Orthorhombic Ti9Co4NiGe8 from first principles

The starting structure is that of Sc9Ni5Ge8 (Immm), with the Ni on one of its sites replaced by Co, and Sc replaced by Ti.

Method
VASP relaxed the atoms and the lattice in PBE, with PBE PAW potentials (Ti_pv, Co, Ni_pv, Ge_d), a 520 eV cutoff, Gaussian smearing of 0.1 eV and 7×7×7 k-points along the computed cell's own vectors. The spins are collinear and spin–orbit coupling is left out, so no moment has an orbital part. An atom's moment is the part within a sphere round it, so the atoms' moments needn't add up to the cell's.

Computing times, on virtual CPUs of a shared server
Method | k-points | Work | Runs | Total CPU time
PBE (VASP) | 7×7×7 | 1 cell of 22 atoms, relaxed | 4 | 21 h
A total includes any relaxation, mostly from another method's geometry, and further runs for band edges, spin states, other properties or references, whose cells and meshes can differ.

The PBE formation energy is against the pure elements, each relaxed by the same method, and has no fitted corrections. In a test on known compounds, such values lay typically 0.05 eV per atom from measured enthalpies, and over 0.18 in one case of ten. It doesn't show whether the crystal is stable against other compounds.

Structure
The crystal is orthorhombic (Immm). Its 22-atom cell in fractional coordinates:
a, b, c = 3.675, 8.846, 11.107 Å; α, β, γ = 113.47°, 99.52°, 90°
Ti 0.5823 0.3882 0.1646
Ti 0.2708 0.2708 0.5417
Ti 0.5823 0.7764 0.1646
Ti 0.8906 0.8906 0.7813
Ti 0.4177 0.6118 0.8354
Ti 0.4177 0.2236 0.8354
Ti 0.1094 0.1094 0.2187
Ti 0.7292 0.7292 0.4583
Ti 0 0.5 0
Co 0.202 0.4864 0.404
Co 0.798 0.5136 0.596
Co 0.202 0.9175 0.404
Co 0.798 0.0825 0.596
Ni 0.5 0 0
Ge 0.6855 0.0461 0.371
Ge 0 0.1876 0
Ge 0.1306 0.6306 0.2611
Ge 0.3145 0.6751 0.629
Ge 0 0.8124 0
Ge 0.3145 0.9539 0.629
Ge 0.8694 0.3694 0.7389
Ge 0.6855 0.3249 0.371

Spin moments in μB, in the same order of atoms:
PBE: 0.00 0.00 0.00 0.00 0.00 0.00 0.00 0.00 0.00 0.00 0.00 0.00 0.00 0.00 0.00 0.00 0.00 0.00 0.00 0.00 0.00 0.00

Results
Net spin moment of the 22-atom cell: PBE gives 0.01 μB
Formation energy: PBE gives −0.556 eV/atom
Volume: PBE gives 14.81 Å³ per atom

In PBE the state given has no atom with a moment of 0.1 μB or more, and no gap or one of under 0.1 eV. Its spins started with sizes of 2.5 μB on Co and 1.5 μB on Ni. The crystal was first relaxed from a start with parallel spins, and two other patterns of signs were then tried at that geometry. Both ended with much the same moments as the first. An order that wasn't tried may lie lower. The relaxation kept the symmetry of the atoms and their starting spins. Any distortions of under 0.02 Å were then averaged out.